Relaxed structures: CrV2Te4

In CrV2Te4, every V atom was replaced by Fe or Ni. Each began in the structure of CrV2Te4, and the atoms and the lattice relaxed within its symmetry.

CrV2Te4 (C2/m), spin-polarized, relaxed in PBEsol (GPAW):
{"group": "C2/m", "cell": {"a": 13.817, "b": 3.622, "c": 6.585, "beta": 116.47}, "sites": [["Cr", "2a", 0, 0, 0], ["Te", "4i", 0.1036, 0, 0.4483], ["Te", "4i", 0.1411, 0.5, 0.9734], ["V", "4i", 0.2456, 0.5, 0.6854]]}

CrFe2Te4 (Cm), held on the lattice of CrV2Te4, spin-polarized, relaxed in PBEsol (GPAW):
{"group": "Cm", "cell": {"a": 13.817, "b": 3.622, "c": 6.585, "beta": 116.47}, "sites": [["Cr", "2a", 0.006, 0, 0.002], ["Fe", "2a", 0.2427, 0.5, 0.7097], ["Fe", "2a", 0.251, 0, 0.2945], ["Te", "2a", 0.1152, 0, 0.456], ["Te", "2a", 0.1413, 0.5, 0.9686], ["Te", "2a", 0.3632, 0, 0.0201], ["Te", "2a", 0.3806, 0.5, 0.5489]]}
